Relaxed structures: PdSi2

The crystal structure of PdSi2 was changed from C2/m to Pnnm, MoSi2 type or fluorite. The composition was held, and the atoms and the lattice relaxed within each structure's symmetry.

PdSi2 (C2/m), relaxed in OFR2 (VASP):
{"group": "C2/m", "cell": {"a": 8.067, "b": 3.755, "c": 7.215, "beta": 121.87}, "sites": [["Pd", "4i", 0.1678, 0, 0.208], ["Si", "4i", 0.0937, 0.5, 0.9058], ["Si", "4i", 0.1644, 0, 0.5456]]}

PdSi2 (C2/m), relaxed in LDA (SIESTA):
{"group": "C2/m", "cell": {"a": 8.05, "b": 3.748, "c": 7.139, "beta": 122.32}, "sites": [["Pd", "4i", 0.1663, 0, 0.2063], ["Si", "4i", 0.0912, 0.5, 0.8996], ["Si", "4i", 0.1643, 0, 0.5472]]}

PdSi2 (Pnnm), relaxed in PBEsol (VASP):
{"group": "Pnnm", "cell": {"a": 5.747, "b": 5.908, "c": 2.749}, "sites": [["Pd", "2a", 0, 0, 0], ["Si", "4g", 0.1663, 0.382, 0]]}

PdSi2 (Pnnm), relaxed in OFR2 (VASP):
{"group": "Pnnm", "cell": {"a": 5.728, "b": 5.95, "c": 2.763}, "sites": [["Pd", "2a", 0, 0, 0], ["Si", "4g", 0.1656, 0.3817, 0]]}

PdSi2 (Pnnm), relaxed in LDA (SIESTA):
{"group": "Pnnm", "cell": {"a": 5.737, "b": 5.886, "c": 2.727}, "sites": [["Pd", "2a", 0, 0, 0], ["Si", "4g", 0.1658, 0.3816, 0]]}

PdSi2 (I4/mmm), unstable to distortion according to a learned potential, relaxed in PBEsol (VASP):
{"group": "I4/mmm", "cell": {"a": 3.445, "c": 7.408}, "sites": [["Pd", "2a", 0, 0, 0], ["Si", "4e", 0, 0, 0.3342]]}

PdSi2 (I4/mmm), unstable to distortion according to a learned potential, relaxed in OFR2 (VASP):
{"group": "I4/mmm", "cell": {"a": 3.502, "c": 7.275}, "sites": [["Pd", "2a", 0, 0, 0], ["Si", "4e", 0, 0, 0.3359]]}

PdSi2 (I4/mmm), unstable to distortion according to a learned potential, relaxed in LDA (SIESTA):
{"group": "I4/mmm", "cell": {"a": 3.416, "c": 7.423}, "sites": [["Pd", "2a", 0, 0, 0], ["Si", "4e", 0, 0, 0.3338]]}

PdSi2 (Fm-3m), unstable to distortion according to a learned potential, relaxed in PBEsol (VASP):
{"group": "Fm-3m", "cell": {"a": 5.752}, "sites": [["Pd", "4a", 0, 0, 0], ["Si", "8c", 0.25, 0.25, 0.25]]}

PdSi2 (Fm-3m), unstable to distortion according to a learned potential, relaxed in OFR2 (VASP):
{"group": "Fm-3m", "cell": {"a": 5.758}, "sites": [["Pd", "4a", 0, 0, 0], ["Si", "8c", 0.25, 0.25, 0.25]]}

PdSi2 (Fm-3m), unstable to distortion according to a learned potential, relaxed in LDA (SIESTA):
{"group": "Fm-3m", "cell": {"a": 5.731}, "sites": [["Pd", "4a", 0, 0, 0], ["Si", "8c", 0.25, 0.25, 0.25]]}
